Relaxed structures: SiC

In SiC, one C atom in 35 (site 2 of 5) was replaced by O or S. All runs used one cell of 70 atoms, in which the atoms and the lattice relaxed.

SiC (R3m), relaxed in r2SCAN+D4:
{"group": "R3m", "cell": {"a": 3.071, "c": 37.691}, "sites": [["C", "3a", 0, 0, 0.2165], ["C", "3a", 0, 0, 0.4164], ["C", "3a", 0, 0, 0.6832], ["C", "3a", 0, 0, 0.8166], ["C", "3a", 0, 0, 0.95], ["Si", "3a", 0, 0, 0.2666], ["Si", "3a", 0, 0, 0.4666], ["Si", "3a", 0, 0, 0.7332], ["Si", "3a", 0, 0, 0.8666], ["Si", "3a", 0, 0, 0]]}

O substituting for C (site 2 of 5) in SiC (R3m), 1 in 35, relaxed in r2SCAN:
{"group": "R3", "cell": {"a": 8.146, "c": 37.803}, "sites": [["C", "3a", 0, 0, 0.2546], ["C", "3a", 0, 0, 0.5215], ["C", "3a", 0, 0, 0.7879], ["C", "3a", 0, 0, 0.9879], ["C", "9b", 0.0468, 0.8087, 0.0549], ["C", "9b", 0.0474, 0.8093, 0.9213], ["C", "9b", 0.0475, 0.8096, 0.6546], ["C", "9b", 0.0477, 0.81, 0.4544], ["C", "9b", 0.0478, 0.8096, 0.188], ["C", "9b", 0.1426, 0.4285, 0.7879], ["C", "9b", 0.1427, 0.4286, 0.5214], ["C", "9b", 0.1429, 0.4284, 0.2547], ["C", "9b", 0.1433, 0.4288, 0.9879], ["C", "9b", 0.1434, 0.4286, 0.3881], ["O", "3a", 0, 0, 0.3898], ["Si", "3a", 0, 0, 0.0378], ["Si", "3a", 0, 0, 0.3045], ["Si", "3a", 0, 0, 0.4404], ["Si", "3a", 0, 0, 0.5715], ["Si", "3a", 0, 0, 0.8381], ["Si", "9b", 0.0465, 0.8093, 0.9711], ["Si", "9b", 0.0469, 0.8091, 0.1048], ["Si", "9b", 0.0477, 0.8095, 0.238], ["Si", "9b", 0.0477, 0.8095, 0.5049], ["Si", "9b", 0.0483, 0.8098, 0.7047], ["Si", "9b", 0.1301, 0.4123, 0.037], ["Si", "9b", 0.1425, 0.4284, 0.5714], ["Si", "9b", 0.143, 0.4286, 0.8381], ["Si", "9b", 0.1433, 0.4293, 0.438], ["Si", "9b", 0.1434, 0.4294, 0.3045]]}

O substituting for C (site 2 of 5) in SiC (R3m), 1 in 35, relaxed in PBEsol:
{"group": "R3", "cell": {"a": 8.146, "c": 37.798}, "sites": [["C", "3a", 0, 0, 0.0121], ["C", "3a", 0, 0, 0.2121], ["C", "3a", 0, 0, 0.4785], ["C", "3a", 0, 0, 0.7455], ["C", "9b", 0.0473, 0.2381, 0.8788], ["C", "9b", 0.0474, 0.2381, 0.1453], ["C", "9b", 0.0478, 0.2376, 0.6787], ["C", "9b", 0.0479, 0.2383, 0.412], ["C", "9b", 0.0485, 0.2383, 0.2785], ["C", "9b", 0.1419, 0.7135, 0.6117], ["C", "9b", 0.1426, 0.7141, 0.7454], ["C", "9b", 0.1429, 0.7144, 0.4787], ["C", "9b", 0.143, 0.7143, 0.012], ["C", "9b", 0.1432, 0.7144, 0.2123], ["O", "3a", 0, 0, 0.6107], ["Si", "3a", 0, 0, 0.1619], ["Si", "3a", 0, 0, 0.4285], ["Si", "3a", 0, 0, 0.5594], ["Si", "3a", 0, 0, 0.6957], ["Si", "3a", 0, 0, 0.9622], ["Si", "9b", 0.0472, 0.2373, 0.2286], ["Si", "9b", 0.0474, 0.2373, 0.3622], ["Si", "9b", 0.0475, 0.2383, 0.0953], ["Si", "9b", 0.0477, 0.238, 0.8286], ["Si", "9b", 0.051, 0.2536, 0.6296], ["Si", "9b", 0.1425, 0.7135, 0.5618], ["Si", "9b", 0.1425, 0.7131, 0.6956], ["Si", "9b", 0.1427, 0.7143, 0.4287], ["Si", "9b", 0.1429, 0.7144, 0.1617], ["Si", "9b", 0.1434, 0.7153, 0.962]]}

O substituting for C (site 2 of 5) in SiC (R3m), 1 in 35, relaxed in r2SCAN+D4:
{"group": "R3", "cell": {"a": 8.127, "c": 37.714}, "sites": [["C", "3a", 0, 0, 0.174], ["C", "3a", 0, 0, 0.4407], ["C", "3a", 0, 0, 0.6407], ["C", "3a", 0, 0, 0.9071], ["C", "9b", 0.0474, 0.2381, 0.3074], ["C", "9b", 0.0475, 0.2381, 0.5738], ["C", "9b", 0.0478, 0.2377, 0.1073], ["C", "9b", 0.0479, 0.2383, 0.8406], ["C", "9b", 0.0483, 0.2382, 0.7071], ["C", "9b", 0.142, 0.7135, 0.0403], ["C", "9b", 0.1426, 0.7141, 0.174], ["C", "9b", 0.1429, 0.7144, 0.9072], ["C", "9b", 0.1429, 0.7142, 0.4406], ["C", "9b", 0.1433, 0.7144, 0.6408], ["O", "3a", 0, 0, 0.0389], ["Si", "3a", 0, 0, 0.1241], ["Si", "3a", 0, 0, 0.3908], ["Si", "3a", 0, 0, 0.5905], ["Si", "3a", 0, 0, 0.857], ["Si", "3a", 0, 0, 0.9882], ["Si", "9b", 0.0473, 0.2374, 0.6572], ["Si", "9b", 0.0474, 0.2373, 0.7908], ["Si", "9b", 0.0475, 0.2383, 0.5238], ["Si", "9b", 0.0477, 0.238, 0.2572], ["Si", "9b", 0.0511, 0.2542, 0.0582], ["Si", "9b", 0.1425, 0.7136, 0.9904], ["Si", "9b", 0.1425, 0.7131, 0.1242], ["Si", "9b", 0.1428, 0.7144, 0.8572], ["Si", "9b", 0.1429, 0.7144, 0.5903], ["Si", "9b", 0.1432, 0.7151, 0.3906]]}

S substituting for C (site 2 of 5) in SiC (R3m), 1 in 35, relaxed in r2SCAN:
{"group": "R3", "cell": {"a": 8.186, "c": 37.935}, "sites": [["C", "3a", 0, 0, 0.0926], ["C", "3a", 0, 0, 0.3595], ["C", "3a", 0, 0, 0.5591], ["C", "3a", 0, 0, 0.8264], ["C", "9b", 0.0438, 0.8085, 0.6264], ["C", "9b", 0.0463, 0.809, 0.2258], ["C", "9b", 0.047, 0.8092, 0.4925], ["C", "9b", 0.0472, 0.8101, 0.7598], ["C", "9b", 0.0487, 0.8073, 0.0268], ["C", "9b", 0.1405, 0.4253, 0.5586], ["C", "9b", 0.1426, 0.4294, 0.093], ["C", "9b", 0.1429, 0.4289, 0.8257], ["C", "9b", 0.1429, 0.429, 0.3595], ["C", "9b", 0.1438, 0.4332, 0.9596], ["S", "3a", 0, 0, 0.9595], ["Si", "3a", 0, 0, 0.0176], ["Si", "3a", 0, 0, 0.1427], ["Si", "3a", 0, 0, 0.4097], ["Si", "3a", 0, 0, 0.6091], ["Si", "3a", 0, 0, 0.8761], ["Si", "9b", 0.0442, 0.8076, 0.2758], ["Si", "9b", 0.0452, 0.8087, 0.542], ["Si", "9b", 0.0472, 0.8099, 0.6764], ["Si", "9b", 0.0476, 0.8098, 0.8096], ["Si", "9b", 0.0483, 0.8072, 0.0772], ["Si", "9b", 0.1115, 0.389, 0.6069], ["Si", "9b", 0.1425, 0.4301, 0.0097], ["Si", "9b", 0.1426, 0.4289, 0.1428], ["Si", "9b", 0.1429, 0.4289, 0.4098], ["Si", "9b", 0.1438, 0.4308, 0.8753]]}

S substituting for C (site 2 of 5) in SiC (R3m), 1 in 35, relaxed in PBEsol:
{"group": "R3", "cell": {"a": 8.187, "c": 37.921}, "sites": [["C", "3a", 0, 0, 0.0123], ["C", "3a", 0, 0, 0.212], ["C", "3a", 0, 0, 0.4789], ["C", "3a", 0, 0, 0.745], ["C", "9b", 0.0438, 0.2333, 0.2784], ["C", "9b", 0.0464, 0.2372, 0.1451], ["C", "9b", 0.0472, 0.2377, 0.8786], ["C", "9b", 0.0473, 0.2377, 0.4124], ["C", "9b", 0.0485, 0.2412, 0.6796], ["C", "9b", 0.1403, 0.7154, 0.2113], ["C", "9b", 0.1416, 0.7101, 0.6117], ["C", "9b", 0.1424, 0.7131, 0.0123], ["C", "9b", 0.1425, 0.7136, 0.7456], ["C", "9b", 0.1435, 0.7138, 0.4783], ["S", "3a", 0, 0, 0.6119], ["Si", "3a", 0, 0, 0.1617], ["Si", "3a", 0, 0, 0.4288], ["Si", "3a", 0, 0, 0.5536], ["Si", "3a", 0, 0, 0.6953], ["Si", "3a", 0, 0, 0.9623], ["Si", "9b", 0.0456, 0.2365, 0.2284], ["Si", "9b", 0.0464, 0.2358, 0.3628], ["Si", "9b", 0.047, 0.2377, 0.0953], ["Si", "9b", 0.0472, 0.2377, 0.8283], ["Si", "9b", 0.0553, 0.4446, 0.2979], ["Si", "9b", 0.1404, 0.715, 0.1609], ["Si", "9b", 0.1409, 0.7107, 0.9623], ["Si", "9b", 0.142, 0.7118, 0.6961], ["Si", "9b", 0.1431, 0.7142, 0.4284], ["Si", "9b", 0.1432, 0.7137, 0.5616]]}

S substituting for C (site 2 of 5) in SiC (R3m), 1 in 35, relaxed in r2SCAN+D4:
{"group": "R3", "cell": {"a": 8.167, "c": 37.859}, "sites": [["C", "3a", 0, 0, 0.0124], ["C", "3a", 0, 0, 0.212], ["C", "3a", 0, 0, 0.4788], ["C", "3a", 0, 0, 0.745], ["C", "9b", 0.0439, 0.2335, 0.2785], ["C", "9b", 0.0465, 0.2373, 0.1451], ["C", "9b", 0.0473, 0.2377, 0.8786], ["C", "9b", 0.0473, 0.2378, 0.4124], ["C", "9b", 0.0485, 0.2412, 0.6795], ["C", "9b", 0.1407, 0.7154, 0.2113], ["C", "9b", 0.1418, 0.7104, 0.6117], ["C", "9b", 0.1423, 0.713, 0.0123], ["C", "9b", 0.1425, 0.7136, 0.7456], ["C", "9b", 0.1434, 0.7138, 0.4783], ["S", "3a", 0, 0, 0.6119], ["Si", "3a", 0, 0, 0.1617], ["Si", "3a", 0, 0, 0.4287], ["Si", "3a", 0, 0, 0.5538], ["Si", "3a", 0, 0, 0.6953], ["Si", "3a", 0, 0, 0.9623], ["Si", "9b", 0.0457, 0.2365, 0.2284], ["Si", "9b", 0.0464, 0.2359, 0.3628], ["Si", "9b", 0.047, 0.2377, 0.0953], ["Si", "9b", 0.0473, 0.2377, 0.8284], ["Si", "9b", 0.0556, 0.4448, 0.2979], ["Si", "9b", 0.1405, 0.715, 0.1609], ["Si", "9b", 0.141, 0.711, 0.9623], ["Si", "9b", 0.1421, 0.7119, 0.6961], ["Si", "9b", 0.1431, 0.7138, 0.5617], ["Si", "9b", 0.1431, 0.7143, 0.4285]]}
